Relaxed structures: Ge

In pure Ge, one Ge atom in 32 (site 2 of 2) was replaced by Al, As or Sb. All runs used one cell of 32 atoms, in which the atoms and the lattice relaxed.

Al substituting for Ge (site 2 of 2) in Ge (P63/mmc), 1 in 32, relaxed in PBE (GPAW):
{"group": "P3m1", "cell": {"a": 8.138, "c": 13.393}, "sites": [["Al", "1a", 0, 0, 0.3421], ["Ge", "1a", 0, 0, 0.1561], ["Ge", "1b", "1/3", "2/3", 0.0947], ["Ge", "1b", "1/3", "2/3", 0.4053], ["Ge", "1b", "1/3", "2/3", 0.5917], ["Ge", "1b", "1/3", "2/3", 0.9083], ["Ge", "1c", "2/3", "1/3", 0.6574], ["Ge", "1c", "2/3", "1/3", 0.8431], ["Ge", "3d", 0.1666, 0.3332, 0.6558], ["Ge", "3d", 0.1668, 0.3336, 0.8436], ["Ge", "3d", 0.3299, 0.1649, 0.4072], ["Ge", "3d", 0.3318, 0.1659, 0.0921], ["Ge", "3d", 0.3343, 0.1672, 0.9068], ["Ge", "3d", 0.3354, 0.1677, 0.5921], ["Ge", "3d", 0.5008, 0.0015, 0.1572], ["Ge", "3d", 0.5022, 0.0043, 0.3455]]}

As substituting for Ge (site 2 of 2) in Ge (P63/mmc), 1 in 32, relaxed in PBE (GPAW):
{"group": "P3m1", "cell": {"a": 8.188, "c": 13.316}, "sites": [["As", "1a", 0, 0, 0.3453], ["Ge", "1a", 0, 0, 0.1522], ["Ge", "1b", "1/3", "2/3", 0.0909], ["Ge", "1b", "1/3", "2/3", 0.4092], ["Ge", "1b", "1/3", "2/3", 0.5955], ["Ge", "1b", "1/3", "2/3", 0.9047], ["Ge", "1c", "2/3", "1/3", 0.6545], ["Ge", "1c", "2/3", "1/3", 0.8455], ["Ge", "3d", 0.0021, 0.501, 0.1539], ["Ge", "3d", 0.005, 0.5025, 0.3424], ["Ge", "3d", 0.1666, 0.3331, 0.8454], ["Ge", "3d", 0.1669, 0.3339, 0.6562], ["Ge", "3d", 0.3317, 0.1658, 0.5951], ["Ge", "3d", 0.3326, 0.1663, 0.9063], ["Ge", "3d", 0.3356, 0.1678, 0.0937], ["Ge", "3d", 0.3406, 0.1703, 0.4078]]}

Sb substituting for Ge (site 2 of 2) in Ge (P63/mmc), 1 in 32, relaxed in PBE (GPAW):
{"group": "P3m1", "cell": {"a": 8.227, "c": 13.375}, "sites": [["Ge", "1a", 0, 0, 0.142], ["Ge", "1b", "1/3", "2/3", 0.092], ["Ge", "1b", "1/3", "2/3", 0.409], ["Ge", "1b", "1/3", "2/3", 0.5952], ["Ge", "1b", "1/3", "2/3", 0.9055], ["Ge", "1c", "2/3", "1/3", 0.6573], ["Ge", "1c", "2/3", "1/3", 0.8453], ["Ge", "3d", 0.0015, 0.5008, 0.1537], ["Ge", "3d", 0.004, 0.502, 0.3427], ["Ge", "3d", 0.1668, 0.3335, 0.8453], ["Ge", "3d", 0.1672, 0.3344, 0.6561], ["Ge", "3d", 0.3339, 0.1669, 0.9052], ["Ge", "3d", 0.334, 0.167, 0.5974], ["Ge", "3d", 0.3377, 0.1688, 0.0916], ["Ge", "3d", 0.3529, 0.1764, 0.4113], ["Sb", "1a", 0, 0, 0.3438]]}
